Relaxed structures: SrPt3Al2

The amount of Si in SrPt3Al2 was varied, by putting it in place of one Al atom in cells of 36, 18 and 12 atoms. In each cell the atoms and the lattice relaxed.

SrPt3Al2 (P6/mmm), relaxed in r2SCAN (VASP):
{"group": "P6/mmm", "cell": {"a": 5.679, "c": 3.918}, "sites": [["Al", "2c", "1/3", "2/3", 0], ["Pt", "3g", 0, 0.5, 0.5], ["Sr", "1a", 0, 0, 0]]}

SrPt3Al2 (P6/mmm), relaxed in LDA (Quantum ESPRESSO):
{"group": "P6/mmm", "cell": {"a": 5.573, "c": 3.896}, "sites": [["Al", "2c", "1/3", "2/3", 0], ["Pt", "3g", 0, 0.5, 0.5], ["Sr", "1a", 0, 0, 0]]}

SrPt3Al2 (P6/mmm), relaxed in MS-PBEl (VASP):
{"group": "P6/mmm", "cell": {"a": 5.658, "c": 3.934}, "sites": [["Al", "2c", "1/3", "2/3", 0], ["Pt", "3g", 0, 0.5, 0.5], ["Sr", "1a", 0, 0, 0]]}

SrPt3Al2 (P6/mmm), relaxed in HSE06 (VASP):
{"group": "P6/mmm", "cell": {"a": 5.694, "c": 3.893}, "sites": [["Al", "2c", "1/3", "2/3", 0], ["Pt", "3g", 0, 0.5, 0.5], ["Sr", "1a", 0, 0, 0]]}

Si substituting for Al in SrPt3Al2 (P6/mmm), 8.33% Si, relaxed in r2SCAN (VASP):
{"group": "R32", "cell": {"a": 9.862, "c": 23.309}, "sites": [["Al", "3b", 0, 0, 0.5], ["Al", "6c", 0, 0, 0.1647], ["Al", "6c", 0, 0, 0.3342], ["Al", "9d", 0, 0.6569, 0], ["Al", "9e", 0, 0.6623, 0.5], ["Pt", "18f", 0.0002, 0.8347, 0.7505], ["Pt", "18f", 0.0009, 0.8332, 0.4176], ["Pt", "18f", 0.0011, 0.8341, 0.92], ["Si", "3a", 0, 0, 0], ["Sr", "9d", 0, 0.329, 0], ["Sr", "9e", 0, 0.3316, 0.5]]}

Si substituting for Al in SrPt3Al2 (P6/mmm), 8.33% Si, relaxed in PBEsol (VASP):
{"group": "R32", "cell": {"a": 9.777, "c": 23.37}, "sites": [["Al", "3b", 0, 0, 0.5], ["Al", "6c", 0, 0, 0.1647], ["Al", "6c", 0, 0, 0.334], ["Al", "9d", 0, 0.6573, 0], ["Al", "9e", 0, 0.6626, 0.5], ["Pt", "18f", 0.0003, 0.8346, 0.7505], ["Pt", "18f", 0.0007, 0.8332, 0.4175], ["Pt", "18f", 0.001, 0.834, 0.92], ["Si", "3a", 0, 0, 0], ["Sr", "9d", 0, 0.3291, 0], ["Sr", "9e", 0, 0.3317, 0.5]]}

Si substituting for Al in SrPt3Al2 (P6/mmm), 8.33% Si, relaxed in MS-PBEl (VASP):
{"group": "R32", "cell": {"a": 9.822, "c": 23.406}, "sites": [["Al", "3b", 0, 0, 0.5], ["Al", "6c", 0, 0, 0.1649], ["Al", "6c", 0, 0, 0.334], ["Al", "9d", 0, 0.6585, 0], ["Al", "9e", 0, 0.663, 0.5], ["Pt", "18f", 0.0003, 0.8346, 0.7505], ["Pt", "18f", 0.0006, 0.8331, 0.4174], ["Pt", "18f", 0.0009, 0.8343, 0.9199], ["Si", "3a", 0, 0, 0], ["Sr", "9d", 0, 0.3297, 0], ["Sr", "9e", 0, 0.3319, 0.5]]}

Si substituting for Al in SrPt3Al2 (P6/mmm), 16.7% Si, relaxed in r2SCAN (VASP):
{"group": "R32", "cell": {"a": 9.849, "c": 11.636}, "sites": [["Al", "6c", 0, 0, 0.3281], ["Al", "9d", 0, 0.6536, 0], ["Pt", "9e", 0, 0.8356, 0.5], ["Pt", "18f", 0.0019, 0.834, 0.1586], ["Si", "3a", 0, 0, 0], ["Sr", "9d", 0, 0.3278, 0]]}

Si substituting for Al in SrPt3Al2 (P6/mmm), 16.7% Si, relaxed in PBEsol (VASP):
{"group": "R32", "cell": {"a": 9.76, "c": 11.672}, "sites": [["Al", "6c", 0, 0, 0.3285], ["Al", "9d", 0, 0.6544, 0], ["Pt", "9e", 0, 0.8354, 0.5], ["Pt", "18f", 0.0014, 0.8338, 0.159], ["Si", "3a", 0, 0, 0], ["Sr", "9d", 0, 0.3279, 0]]}

Si substituting for Al in SrPt3Al2 (P6/mmm), 16.7% Si, relaxed in MS-PBEl (VASP):
{"group": "R32", "cell": {"a": 9.808, "c": 11.678}, "sites": [["Al", "6c", 0, 0, 0.3287], ["Al", "9d", 0, 0.6554, 0], ["Pt", "9e", 0, 0.8354, 0.5], ["Pt", "18f", 0.0014, 0.8341, 0.1591], ["Si", "3a", 0, 0, 0], ["Sr", "9d", 0, 0.3285, 0]]}

Si substituting for Al in SrPt3Al2 (P6/mmm), 25% Si, relaxed in r2SCAN (VASP):
12
Lattice="5.6815 0 0 -2.8407 4.9203 0 0 0 7.7363" pbc="T T T"
Sr 0 0 0
Al 2.841 1.64 0
Si 0 3.28 0
Pt -1.412 2.465 1.895
Pt 1.412 2.465 1.895
Pt 0 4.911 1.895
Sr 0 0 3.868
Al 2.841 1.64 3.868
Al 0 3.28 3.868
Pt -1.412 2.465 5.841
Pt 1.412 2.465 5.841
Pt 0 4.911 5.841

Si substituting for Al in SrPt3Al2 (P6/mmm), 25% Si, relaxed in PBEsol (VASP):
12
Lattice="5.6328 0 0 -2.8164 4.8781 0 0 0 7.7528" pbc="T T T"
Sr 0 0 0
Al 2.816 1.626 0
Si 0 3.252 0
Pt -1.4 2.444 1.899
Pt 1.4 2.444 1.899
Pt 0 4.869 1.899
Sr 0 0 3.876
Al 2.816 1.626 3.876
Al 0 3.252 3.876
Pt -1.4 2.444 5.854
Pt 1.4 2.444 5.854
Pt 0 4.869 5.854

Si substituting for Al in SrPt3Al2 (P6/mmm), 25% Si, relaxed in LDA (Quantum ESPRESSO):
12
Lattice="5.5834 0 0 -2.7917 4.8353 0 0 0 7.68" pbc="T T T"
Sr 0 0 0
Al 2.792 1.612 0
Si 0 3.224 0
Pt -1.389 2.422 1.883
Pt 1.389 2.422 1.883
Pt 0 4.827 1.883
Sr 0 0 3.84
Al 2.792 1.612 3.84
Al 0 3.224 3.84
Pt -1.389 2.422 5.797
Pt 1.389 2.422 5.797
Pt 0 4.827 5.797

Si substituting for Al in SrPt3Al2 (P6/mmm), 25% Si, relaxed in MS-PBEl (VASP):
12
Lattice="5.6575 0 0 -2.8288 4.8995 0 0 0 7.7607" pbc="T T T"
Sr 0 0 0
Al 2.829 1.633 0
Si 0 3.266 0
Pt -1.405 2.455 1.898
Pt 1.405 2.455 1.898
Pt 0 4.888 1.898
Sr 0 0 3.88
Al 2.829 1.633 3.88
Al 0 3.266 3.88
Pt -1.405 2.455 5.863
Pt 1.405 2.455 5.863
Pt 0 4.888 5.863

Si substituting for Al in SrPt3Al2 (P6/mmm), 25% Si, relaxed in HSE06 (VASP):
12
Lattice="5.6713 0 0 -2.8357 4.9115 0 0 0 7.7341" pbc="T T T"
Sr 0 0 0
Al 2.836 1.637 0
Si 0 3.274 0
Pt -1.409 2.461 1.891
Pt 1.409 2.461 1.891
Pt 0 4.901 1.891
Sr 0 0 3.867
Al 2.836 1.637 3.867
Al 0 3.274 3.867
Pt -1.409 2.461 5.843
Pt 1.409 2.461 5.843
Pt 0 4.901 5.843
